Relaxed structures: SrTlO2Br

Films of SrTlO2Br with (010) faces were cut to different thicknesses. Each has the bulk's composition, and bare surfaces. Indices refer to the conventional cell of the ordered crystal (P21/m). The in-plane lattice was held at the bulk's, and all atoms relaxed.

SrTlO2Br (P21/m), relaxed in PBEsol (VASP):
{"group": "P2_1/m", "cell": {"a": 6.844, "b": 4.354, "c": 8.225, "beta": 95.16}, "sites": [["Br", "2e", 0.4549, 0.75, 0.292], ["O", "2e", 0.036, 0.25, 0.6238], ["O", "2e", 0.0782, 0.75, 0.8959], ["Sr", "2e", 0.2064, 0.75, 0.6135], ["Tl", "2e", 0.0584, 0.75, 0.1468]]}

SrTlO2Br (P21/m), relaxed in r2SCAN (VASP):
{"group": "P2_1/m", "cell": {"a": 6.891, "b": 4.394, "c": 8.236, "beta": 94.19}, "sites": [["Br", "2e", 0.4582, 0.75, 0.2873], ["O", "2e", 0.0335, 0.25, 0.6245], ["O", "2e", 0.0808, 0.75, 0.897], ["Sr", "2e", 0.2076, 0.75, 0.6122], ["Tl", "2e", 0.0562, 0.75, 0.1453]]}

The (010) surface of SrTlO2Br (P21/m), 4.4 Å film, relaxed in HSE06 (VASP):
10
Lattice="8.2087 0.0195 0 -0.5988 6.8943 0 0 0 15.1769" pbc="T T F"
Br 5.16 3.525 6.04
O 0.247 6.046 6.627
Tl 6.494 6.245 6.588
O 4.592 6.738 6.632
Sr 2.614 5.382 6.853
Sr 4.996 1.531 8.324
O 3.017 0.176 8.545
O 7.363 0.868 8.55
Tl 1.115 0.669 8.589
Br 2.45 3.389 9.137

The (010) surface of SrTlO2Br (P21/m), 4.4 Å film, relaxed in PBEsol (VASP):
10
Lattice="8.225 -0.0003 0 -0.6158 6.8167 0 0 0 15.1769" pbc="T T F"
Br 5.187 3.505 6.103
O 0.244 5.988 6.63
Tl 6.481 6.159 6.614
O 4.56 6.681 6.628
Sr 2.6 5.316 6.835
Sr 5.009 1.501 8.342
O 3.05 0.135 8.549
O 7.365 0.829 8.547
Tl 1.129 0.657 8.562
Br 2.422 3.311 9.074

The (010) surface of SrTlO2Br (P21/m), 4.4 Å film, relaxed in r2SCAN (VASP):
10
Lattice="8.2358 0.0692 0 -0.5591 6.8682 0 0 0 15.1769" pbc="T T F"
Br 5.264 3.555 6.092
O 0.304 6.056 6.606
Tl 6.557 6.297 6.578
O 4.634 6.777 6.624
Sr 2.673 5.383 6.812
Sr 5.004 1.554 8.365
O 3.043 0.161 8.552
Tl 1.119 0.641 8.599
O 7.373 0.881 8.571
Br 2.413 3.382 9.084

The (010) surface of SrTlO2Br (P21/m), 6.5 Å film, relaxed in HSE06 (VASP):
15
Lattice="8.2087 0.0195 0 -0.5988 6.8943 0 0 0 17.3538" pbc="T T F"
Br 5.282 3.718 6.322
O 0.289 6.263 6.543
Tl 6.506 6.45 6.517
O 5.209 0.112 6.554
Sr 2.706 5.586 6.608
Tl 1.157 0.443 8.677
O 7.35 0.613 8.677
Sr 5.026 1.52 8.677
Br 2.038 3.282 8.677
O 2.515 6.825 8.677
Sr 2.706 5.586 10.745
O 5.209 0.112 10.8
O 0.289 6.263 10.81
Tl 6.506 6.45 10.837
Br 5.282 3.718 11.031

The (010) surface of SrTlO2Br (P21/m), 6.5 Å film, relaxed in PBEsol (VASP):
15
Lattice="8.225 -0.0003 0 -0.6158 6.8167 0 0 0 17.3538" pbc="T T F"
Br 5.279 3.68 6.354
O 5.198 0.13 6.564
Sr 2.699 5.515 6.625
O 0.284 6.174 6.58
Tl 6.487 6.336 6.562
Tl 1.166 0.432 8.677
O 7.339 0.603 8.677
Sr 5.027 1.504 8.677
Br 2.092 3.217 8.677
O 2.54 6.724 8.677
Sr 2.699 5.515 10.729
O 5.198 0.13 10.789
O 0.284 6.174 10.774
Tl 6.487 6.336 10.791
Br 5.279 3.68 11

The (010) surface of SrTlO2Br (P21/m), 6.5 Å film, relaxed in r2SCAN (VASP):
15
Lattice="8.2358 0.0692 0 -0.5591 6.8682 0 0 0 17.3538" pbc="T T F"
Br 5.362 3.734 6.348
O 0.335 6.237 6.544
Tl 6.56 6.477 6.522
O 5.204 0.156 6.558
Sr 2.757 5.57 6.604
Tl 1.156 0.441 8.677
O 7.355 0.672 8.677
Sr 5.02 1.56 8.677
Br 2.068 3.282 8.677
O 2.576 6.805 8.677
Sr 2.757 5.57 10.75
O 5.204 0.156 10.796
O 0.335 6.237 10.809
Tl 6.56 6.477 10.832
Br 5.362 3.734 11.006

The (010) surface of SrTlO2Br (P21/m), 8.7 Å film, relaxed in HSE06 (VASP):
20
Lattice="8.2087 0.0195 0 -0.5988 6.8943 0 0 0 19.5306" pbc="T T F"
Br 5.176 3.403 6.143
Tl 6.473 6.132 6.545
O 0.245 5.944 6.581
O 4.578 6.671 6.573
Sr 2.651 5.26 6.691
Sr 4.95 1.325 8.508
Tl 1.145 0.292 8.646
O 7.327 0.482 8.642
O 2.482 6.615 8.676
Br 2.077 3.075 8.844
Br 5.533 3.839 10.687
O 5.128 0.299 10.855
O 0.282 6.431 10.889
Tl 6.465 6.622 10.885
Sr 2.66 5.589 11.023
Sr 4.959 1.654 12.839
O 7.365 0.969 12.949
O 3.032 0.243 12.958
Tl 1.137 0.782 12.985
Br 2.434 3.51 13.387

The (010) surface of SrTlO2Br (P21/m), 8.7 Å film, relaxed in PBEsol (VASP):
20
Lattice="8.225 -0.0003 0 -0.6158 6.8167 0 0 0 19.5306" pbc="T T F"
Br 5.196 3.39 6.208
O 0.236 5.878 6.632
Tl 6.451 6.037 6.608
O 4.547 6.627 6.591
Sr 2.644 5.203 6.711
Sr 4.949 1.314 8.536
Tl 1.155 0.293 8.655
O 7.314 0.473 8.663
O 2.503 6.514 8.686
Br 2.111 3.019 8.84
Br 5.498 3.797 10.69
O 5.106 0.303 10.845
O 0.295 6.344 10.867
Tl 6.454 6.524 10.876
Sr 2.66 5.503 10.995
Sr 4.966 1.613 12.82
O 3.063 0.189 12.939
Tl 1.158 0.779 12.923
O 7.373 0.938 12.898
Br 2.413 3.426 13.322

The (010) surface of SrTlO2Br (P21/m), 8.7 Å film, relaxed in r2SCAN (VASP):
20
Lattice="8.2358 0.0692 0 -0.5591 6.8682 0 0 0 19.5306" pbc="T T F"
Br 5.259 3.428 6.17
O 0.295 5.928 6.585
Tl 6.531 6.165 6.554
O 4.618 6.698 6.58
Sr 2.707 5.255 6.685
Sr 4.954 1.371 8.526
Tl 1.149 0.297 8.646
O 7.337 0.544 8.645
O 2.548 6.604 8.674
Br 2.092 3.089 8.856
Br 5.585 3.849 10.674
O 5.129 0.333 10.856
O 0.34 6.393 10.886
Tl 6.528 6.641 10.884
Sr 2.723 5.566 11.004
Sr 4.97 1.683 12.845
O 7.382 1.01 12.946
O 3.058 0.24 12.95
Tl 1.146 0.772 12.977
Br 2.418 3.509 13.36
